Relaxed structures: Li2TaSbO6

In Li2TaSbO6, one Ta atom in 4 was replaced by Ti, Mo or Hf. All runs used one cell of 40 atoms, in which the atoms and the lattice relaxed.

Li2TaSbO6 (R3), relaxed in r2SCAN (VASP):
{"group": "R3", "cell": {"a": 5.127, "c": 13.682}, "sites": [["Li", "3a", 0, 0, 0.2171], ["Li", "3a", 0, 0, 0.725], ["O", "9b", 0.0105, 0.6333, 0.7626], ["O", "9b", 0.0107, 0.3782, 0.2618], ["Sb", "3a", 0, 0, 0.5048], ["Ta", "3a", 0, 0, 0.0035]]}

Ti substituting for Ta in Li2TaSbO6 (R3), 1 in 4, spin-polarized, relaxed in r2SCAN (VASP):
{"group": "R3", "cell": {"a": 10.221, "c": 13.702}, "sites": [["Li", "3a", 0, 0, 0.2101], ["Li", "3a", 0, 0, 0.7198], ["Li", "9b", 0.0064, 0.504, 0.7213], ["Li", "9b", 0.1669, 0.8326, 0.5522], ["O", "9b", 0.0194, 0.1716, 0.4297], ["O", "9b", 0.022, 0.3493, 0.9293], ["O", "9b", 0.0225, 0.8509, 0.9301], ["O", "9b", 0.0226, 0.6742, 0.4305], ["O", "9b", 0.15, 0.4788, 0.4292], ["O", "9b", 0.1503, 0.6718, 0.9291], ["O", "9b", 0.1608, 0.0195, 0.0964], ["O", "9b", 0.161, 0.1443, 0.5963], ["Sb", "3a", 0, 0, 0.505], ["Sb", "9b", 0.0014, 0.5017, 0.5058], ["Ta", "9b", 0.0011, 0.5, 0.0041], ["Ti", "3a", 0, 0, 0.9973]]}

Ti substituting for Ta in Li2TaSbO6 (R3), 1 in 4, spin-polarized, relaxed in PBEsol (VASP):
{"group": "R3", "cell": {"a": 10.257, "c": 13.686}, "sites": [["Li", "3a", 0, 0, 0.2093], ["Li", "3a", 0, 0, 0.7222], ["Li", "9b", 0.0073, 0.5048, 0.7231], ["Li", "9b", 0.1672, 0.8313, 0.5551], ["O", "9b", 0.0193, 0.1717, 0.4285], ["O", "9b", 0.0211, 0.3501, 0.9284], ["O", "9b", 0.0232, 0.6746, 0.4299], ["O", "9b", 0.0238, 0.8528, 0.9301], ["O", "9b", 0.1495, 0.6718, 0.9291], ["O", "9b", 0.1507, 0.4787, 0.4283], ["O", "9b", 0.1599, 0.0194, 0.0957], ["O", "9b", 0.1616, 0.1449, 0.5958], ["Sb", "3a", 0, 0, 0.5046], ["Sb", "9b", 0.0009, 0.5008, 0.5051], ["Ta", "9b", 0.0011, 0.5002, 0.0041], ["Ti", "3a", 0, 0, 0.9985]]}

Mo substituting for Ta in Li2TaSbO6 (R3), 1 in 4, spin-polarized, relaxed in r2SCAN (VASP):
{"group": "R3", "cell": {"a": 10.241, "c": 13.67}, "sites": [["Li", "3a", 0, 0, 0.2163], ["Li", "3a", 0, 0, 0.721], ["Li", "9b", 0.0012, 0.5001, 0.7247], ["Li", "9b", 0.1668, 0.3338, 0.5508], ["Mo", "3a", 0, 0, 0.0044], ["O", "9b", 0.0202, 0.8517, 0.9286], ["O", "9b", 0.0213, 0.172, 0.4292], ["O", "9b", 0.0216, 0.6722, 0.4295], ["O", "9b", 0.0219, 0.3499, 0.9288], ["O", "9b", 0.1495, 0.6726, 0.9289], ["O", "9b", 0.1509, 0.4786, 0.4291], ["O", "9b", 0.1597, 0.0154, 0.0962], ["O", "9b", 0.161, 0.1444, 0.5953], ["Sb", "3a", 0, 0, 0.5045], ["Sb", "9b", 0.0005, 0.5001, 0.5047], ["Ta", "9b", 0, 0.5002, 0.0036]]}

Mo substituting for Ta in Li2TaSbO6 (R3), 1 in 4, spin-polarized, relaxed in PBEsol (VASP):
{"group": "R3", "cell": {"a": 10.268, "c": 13.674}, "sites": [["Li", "3a", 0, 0, 0.2164], ["Li", "3a", 0, 0, 0.7236], ["Li", "9b", 0.0009, 0.5005, 0.7237], ["Li", "9b", 0.166, 0.3334, 0.5518], ["Mo", "3a", 0, 0, 0.0045], ["O", "9b", 0.0195, 0.8526, 0.9289], ["O", "9b", 0.0214, 0.1725, 0.4289], ["O", "9b", 0.0216, 0.6728, 0.4289], ["O", "9b", 0.0217, 0.3502, 0.9291], ["O", "9b", 0.1496, 0.6721, 0.929], ["O", "9b", 0.1515, 0.4782, 0.4289], ["O", "9b", 0.1584, 0.0145, 0.0952], ["O", "9b", 0.1616, 0.145, 0.5955], ["Sb", "3a", 0, 0, 0.5046], ["Sb", "9b", 0.0003, 0.4999, 0.5045], ["Ta", "9b", 0.0001, 0.5003, 0.0039]]}

Hf substituting for Ta in Li2TaSbO6 (R3), 1 in 4, spin-polarized, relaxed in r2SCAN (VASP):
{"group": "R3", "cell": {"a": 10.276, "c": 13.779}, "sites": [["Hf", "3a", 0, 0, 0.002], ["Li", "3a", 0, 0, 0.2168], ["Li", "3a", 0, 0, 0.7235], ["Li", "9b", 0.0004, 0.5002, 0.2179], ["Li", "9b", 0.1661, 0.3344, 0.0569], ["O", "9b", 0.0205, 0.6704, 0.427], ["O", "9b", 0.0215, 0.843, 0.9264], ["O", "9b", 0.0227, 0.3497, 0.9304], ["O", "9b", 0.0232, 0.1722, 0.4299], ["O", "9b", 0.15, 0.4774, 0.4294], ["O", "9b", 0.1501, 0.6701, 0.9284], ["O", "9b", 0.1615, 0.1431, 0.595], ["O", "9b", 0.1642, 0.0156, 0.0988], ["Sb", "3a", 0, 0, 0.505], ["Sb", "9b", 0.0001, 0.5006, 0.5054], ["Ta", "9b", 0.0003, 0.5005, 0.0034]]}

Hf substituting for Ta in Li2TaSbO6 (R3), 1 in 4, spin-polarized, relaxed in PBEsol (VASP):
{"group": "R3", "cell": {"a": 10.305, "c": 13.779}, "sites": [["Hf", "3a", 0, 0, 0.0021], ["Li", "3a", 0, 0, 0.216], ["Li", "3a", 0, 0, 0.7248], ["Li", "9b", 0.0001, 0.4989, 0.7233], ["Li", "9b", 0.001, 0.5002, 0.22], ["O", "9b", 0.0207, 0.6708, 0.4263], ["O", "9b", 0.0214, 0.8431, 0.9265], ["O", "9b", 0.0227, 0.3501, 0.9306], ["O", "9b", 0.0232, 0.1727, 0.4294], ["O", "9b", 0.1495, 0.6694, 0.9284], ["O", "9b", 0.1502, 0.4771, 0.4288], ["O", "9b", 0.1621, 0.1431, 0.5951], ["O", "9b", 0.1633, 0.0153, 0.0984], ["Sb", "3a", 0, 0, 0.5049], ["Sb", "9b", 0.1663, 0.8328, 0.8384], ["Ta", "9b", 0.0005, 0.5005, 0.0038]]}
